Relaxed structures: Si3N4

In Si3N4, one Si atom in 12 was replaced by Al, Ge or Hf. All runs used one cell of 28 atoms, in which the atoms and the lattice relaxed.

Hf substituting for Si in Si3N4 (I-43d), 1 in 12, relaxed in PBEsol (VASP):
{"group": "P-4", "cell": {"a": 6.542, "c": 6.543}, "sites": [["Hf", "1b", 0, 0, 0.5], ["N", "4h", 0.0312, 0.7217, 0.1047], ["N", "4h", 0.0321, 0.7485, 0.6744], ["N", "4h", 0.2229, 0.463, 0.4067], ["N", "4h", 0.2873, 0.4629, 0.8498], ["Si", "1c", 0.5, 0.5, 0], ["Si", "2g", 0, 0.5, 0.2575], ["Si", "4h", 0.1258, 0.2557, 0.8851], ["Si", "4h", 0.252, 0.6105, 0.6313]]}
